Relaxed structures: ScB12

Biaxial strain was applied to ScB12 in the (110) plane. Positive strain is tensile. The atoms and the rest of the lattice relaxed, so that the only stress is the imposed one.

ScB12 (Fm-3m), relaxed in LAK (VASP):
{"group": "Fm-3m", "cell": {"a": 7.417}, "sites": [["B", "48i", 0, 0.1693, 0.3307], ["Sc", "4a", 0, 0, 0]]}

ScB12 (Fm-3m), -0.75% biaxial strain in the (110) plane, relaxed in PBEsol (GPAW):
{"group": "Immm", "cell": {"a": 5.172, "b": 5.224, "c": 7.314}, "sites": [["B", "4f", 0.1612, 0.5, 0], ["B", "4h", 0, 0.3387, 0.5], ["B", "16o", 0.1695, 0.1688, 0.3307], ["Sc", "2a", 0, 0, 0]]}

ScB12 (Fm-3m), -0.75% biaxial strain in the (110) plane, relaxed in LAK (VASP):
{"group": "Immm", "cell": {"a": 5.205, "b": 5.255, "c": 7.361}, "sites": [["B", "4f", 0.1611, 0.5, 0], ["B", "4h", 0, 0.3387, 0.5], ["B", "16o", 0.1695, 0.1689, 0.3307], ["Sc", "2a", 0, 0, 0]]}

ScB12 (Fm-3m), -1.5% biaxial strain in the (110) plane, relaxed in PBEsol (GPAW):
{"group": "Immm", "cell": {"a": 5.133, "b": 5.238, "c": 7.259}, "sites": [["B", "4f", 0.1608, 0.5, 0], ["B", "4h", 0, 0.3389, 0.5], ["B", "16o", 0.1698, 0.1683, 0.3307], ["Sc", "2a", 0, 0, 0]]}

ScB12 (Fm-3m), -1.5% biaxial strain in the (110) plane, relaxed in LAK (VASP):
{"group": "Immm", "cell": {"a": 5.166, "b": 5.266, "c": 7.306}, "sites": [["B", "4f", 0.1608, 0.5, 0], ["B", "4h", 0, 0.3389, 0.5], ["B", "16o", 0.1698, 0.1685, 0.3307], ["Sc", "2a", 0, 0, 0]]}

ScB12 (Fm-3m), -2.25% biaxial strain in the (110) plane, relaxed in PBEsol (GPAW):
{"group": "Immm", "cell": {"a": 5.094, "b": 5.252, "c": 7.204}, "sites": [["B", "4f", 0.1605, 0.5, 0], ["B", "4h", 0, 0.3391, 0.5], ["B", "16o", 0.1701, 0.1678, 0.3307], ["Sc", "2a", 0, 0, 0]]}

ScB12 (Fm-3m), -2.25% biaxial strain in the (110) plane, relaxed in LAK (VASP):
{"group": "Immm", "cell": {"a": 5.126, "b": 5.278, "c": 7.25}, "sites": [["B", "4f", 0.1605, 0.5, 0], ["B", "4h", 0, 0.339, 0.5], ["B", "16o", 0.17, 0.1681, 0.3307], ["Sc", "2a", 0, 0, 0]]}

ScB12 (Fm-3m), -2.25% biaxial strain in the (110) plane, other dimensions held, relaxed in PBEsol (GPAW):
{"group": "Immm", "cell": {"a": 5.094, "b": 5.211, "c": 7.204}, "sites": [["B", "4f", 0.1607, 0.5, 0], ["B", "4h", 0, 0.339, 0.5], ["B", "16o", 0.1699, 0.1682, 0.3307], ["Sc", "2a", 0, 0, 0]]}

ScB12 (Fm-3m), -2.25% biaxial strain in the (110) plane, other dimensions held, relaxed in LAK (VASP):
{"group": "Immm", "cell": {"a": 5.126, "b": 5.244, "c": 7.25}, "sites": [["B", "4f", 0.1606, 0.5, 0], ["B", "4h", 0, 0.339, 0.5], ["B", "16o", 0.1699, 0.1683, 0.3307], ["Sc", "2a", 0, 0, 0]]}
